Relaxed structures: MgCN2

Biaxial strain was applied to MgCN2 in the (0001) plane. Positive strain is tensile. The atoms and the rest of the lattice relaxed, so that the only stress is the imposed one.

MgCN2 (R-3m), relaxed in WC (GPAW):
{"group": "R-3m", "cell": {"a": 3.261, "c": 14.146}, "sites": [["C", "3b", 0, 0, 0.5], ["Mg", "3a", 0, 0, 0], ["N", "6c", 0, 0, 0.4132]]}

MgCN2 (R-3m), -2% biaxial strain in the (0001) plane, relaxed in r2SCAN (our DFT code):
{"group": "R-3m", "cell": {"a": 3.199, "c": 14.209}, "sites": [["C", "3b", 0, 0, 0.5], ["Mg", "3a", 0, 0, 0], ["N", "6c", 0, 0, 0.414]]}

MgCN2 (R-3m), -2% biaxial strain in the (0001) plane, relaxed in PBEsol (VASP):
{"group": "R-3m", "cell": {"a": 3.19, "c": 14.244}, "sites": [["C", "3b", 0, 0, 0.5], ["Mg", "3a", 0, 0, 0], ["N", "6c", 0, 0, 0.4137]]}

MgCN2 (R-3m), -2% biaxial strain in the (0001) plane, relaxed in WC (GPAW):
{"group": "R-3m", "cell": {"a": 3.196, "c": 14.237}, "sites": [["C", "3b", 0, 0, 0.5], ["Mg", "3a", 0, 0, 0], ["N", "6c", 0, 0, 0.4138]]}

MgCN2 (R-3m), -2% biaxial strain in the (0001) plane, relaxed in LDA (CP2K):
{"group": "R-3m", "cell": {"a": 3.169, "c": 14.183}, "sites": [["C", "3b", 0, 0, 0.5], ["Mg", "3a", 0, 0, 0], ["N", "6c", 0, 0, 0.4137]]}

MgCN2 (R-3m), -1% biaxial strain in the (0001) plane, relaxed in r2SCAN (our DFT code):
{"group": "R-3m", "cell": {"a": 3.231, "c": 14.167}, "sites": [["C", "3b", 0, 0, 0.5], ["Mg", "3a", 0, 0, 0], ["N", "6c", 0, 0, 0.4137]]}

MgCN2 (R-3m), -1% biaxial strain in the (0001) plane, relaxed in PBEsol (VASP):
{"group": "R-3m", "cell": {"a": 3.223, "c": 14.198}, "sites": [["C", "3b", 0, 0, 0.5], ["Mg", "3a", 0, 0, 0], ["N", "6c", 0, 0, 0.4134]]}

MgCN2 (R-3m), -1% biaxial strain in the (0001) plane, relaxed in WC (GPAW):
{"group": "R-3m", "cell": {"a": 3.228, "c": 14.192}, "sites": [["C", "3b", 0, 0, 0.5], ["Mg", "3a", 0, 0, 0], ["N", "6c", 0, 0, 0.4135]]}

MgCN2 (R-3m), -1% biaxial strain in the (0001) plane, relaxed in LDA (CP2K):
{"group": "R-3m", "cell": {"a": 3.201, "c": 14.14}, "sites": [["C", "3b", 0, 0, 0.5], ["Mg", "3a", 0, 0, 0], ["N", "6c", 0, 0, 0.4134]]}

MgCN2 (R-3m), +1% biaxial strain in the (0001) plane, relaxed in r2SCAN (our DFT code):
{"group": "R-3m", "cell": {"a": 3.297, "c": 14.084}, "sites": [["C", "3b", 0, 0, 0.5], ["Mg", "3a", 0, 0, 0], ["N", "6c", 0, 0, 0.4131]]}

MgCN2 (R-3m), +1% biaxial strain in the (0001) plane, relaxed in PBEsol (VASP):
{"group": "R-3m", "cell": {"a": 3.288, "c": 14.108}, "sites": [["C", "3b", 0, 0, 0.5], ["Mg", "3a", 0, 0, 0], ["N", "6c", 0, 0, 0.4127]]}

MgCN2 (R-3m), +1% biaxial strain in the (0001) plane, relaxed in WC (GPAW):
{"group": "R-3m", "cell": {"a": 3.293, "c": 14.101}, "sites": [["C", "3b", 0, 0, 0.5], ["Mg", "3a", 0, 0, 0], ["N", "6c", 0, 0, 0.4128]]}

MgCN2 (R-3m), +1% biaxial strain in the (0001) plane, relaxed in LDA (CP2K):
{"group": "R-3m", "cell": {"a": 3.266, "c": 14.055}, "sites": [["C", "3b", 0, 0, 0.5], ["Mg", "3a", 0, 0, 0], ["N", "6c", 0, 0, 0.4127]]}

MgCN2 (R-3m), +2% biaxial strain in the (0001) plane, relaxed in r2SCAN (our DFT code):
{"group": "R-3m", "cell": {"a": 3.329, "c": 14.043}, "sites": [["C", "3b", 0, 0, 0.5], ["Mg", "3a", 0, 0, 0], ["N", "6c", 0, 0, 0.4128]]}

MgCN2 (R-3m), +2% biaxial strain in the (0001) plane, relaxed in PBEsol (VASP):
{"group": "R-3m", "cell": {"a": 3.32, "c": 14.063}, "sites": [["C", "3b", 0, 0, 0.5], ["Mg", "3a", 0, 0, 0], ["N", "6c", 0, 0, 0.4124]]}

MgCN2 (R-3m), +2% biaxial strain in the (0001) plane, relaxed in WC (GPAW):
{"group": "R-3m", "cell": {"a": 3.326, "c": 14.057}, "sites": [["C", "3b", 0, 0, 0.5], ["Mg", "3a", 0, 0, 0], ["N", "6c", 0, 0, 0.4125]]}

MgCN2 (R-3m), +2% biaxial strain in the (0001) plane, relaxed in LDA (CP2K):
{"group": "R-3m", "cell": {"a": 3.298, "c": 14.013}, "sites": [["C", "3b", 0, 0, 0.5], ["Mg", "3a", 0, 0, 0], ["N", "6c", 0, 0, 0.4124]]}

MgCN2 (R-3m), +2% biaxial strain in the (0001) plane, other dimensions held, relaxed in r2SCAN (our DFT code):
{"group": "R-3m", "cell": {"a": 3.329, "c": 14.126}, "sites": [["C", "3b", 0, 0, 0.5], ["Mg", "3a", 0, 0, 0], ["N", "6c", 0, 0, 0.4132]]}

MgCN2 (R-3m), +2% biaxial strain in the (0001) plane, other dimensions held, relaxed in PBEsol (VASP):
{"group": "R-3m", "cell": {"a": 3.32, "c": 14.153}, "sites": [["C", "3b", 0, 0, 0.5], ["Mg", "3a", 0, 0, 0], ["N", "6c", 0, 0, 0.4128]]}

MgCN2 (R-3m), +2% biaxial strain in the (0001) plane, other dimensions held, relaxed in WC (GPAW):
{"group": "R-3m", "cell": {"a": 3.326, "c": 14.146}, "sites": [["C", "3b", 0, 0, 0.5], ["Mg", "3a", 0, 0, 0], ["N", "6c", 0, 0, 0.413]]}

MgCN2 (R-3m), +2% biaxial strain in the (0001) plane, other dimensions held, relaxed in LDA (CP2K):
{"group": "R-3m", "cell": {"a": 3.298, "c": 14.098}, "sites": [["C", "3b", 0, 0, 0.5], ["Mg", "3a", 0, 0, 0], ["N", "6c", 0, 0, 0.4128]]}
